Relaxed structures: Sc5InN6

Shear strain was applied to Sc5InN6 between [100] and [001]. The strain is the decrease of the right angle between them, in hundredths of a radian. Only the atoms relaxed in the strained cells.

Sc5InN6 (Cmmm), +1.5% shear strain between [100] and [001], relaxed in PBE (VASP):
{"group": "C2/m", "cell": {"a": 4.551, "b": 13.673, "c": 4.551, "beta": 90.86}, "sites": [["In", "2b", 0, 0.5, 0], ["N", "2a", 0, 0, 0], ["N", "2d", 0, 0.5, 0.5], ["N", "4g", 0, 0.3275, 0], ["N", "4h", 0, 0.1653, 0.5], ["Sc", "2c", 0, 0, 0.5], ["Sc", "4g", 0, 0.1671, 0], ["Sc", "4h", 0, 0.3331, 0.5]]}

Sc5InN6 (Cmmm), +3% shear strain between [100] and [001], relaxed in PBE (VASP):
{"group": "C2/m", "cell": {"a": 4.552, "b": 13.673, "c": 4.551, "beta": 91.72}, "sites": [["In", "2b", 0, 0.5, 0], ["N", "2a", 0, 0, 0], ["N", "2d", 0, 0.5, 0.5], ["N", "4g", 0, 0.3275, 0], ["N", "4h", 0, 0.1653, 0.5], ["Sc", "2c", 0, 0, 0.5], ["Sc", "4g", 0, 0.1671, 0], ["Sc", "4h", 0, 0.3331, 0.5]]}

Sc5InN6 (Cmmm), +4.5% shear strain between [100] and [001], relaxed in PBE (VASP):
{"group": "C2/m", "cell": {"a": 4.552, "b": 13.673, "c": 4.552, "beta": 92.58}, "sites": [["In", "2b", 0, 0.5, 0], ["N", "2a", 0, 0, 0], ["N", "2d", 0, 0.5, 0.5], ["N", "4g", 0, 0.3275, 0], ["N", "4h", 0, 0.1653, 0.5], ["Sc", "2c", 0, 0, 0.5], ["Sc", "4g", 0, 0.1671, 0], ["Sc", "4h", 0, 0.3331, 0.5]]}
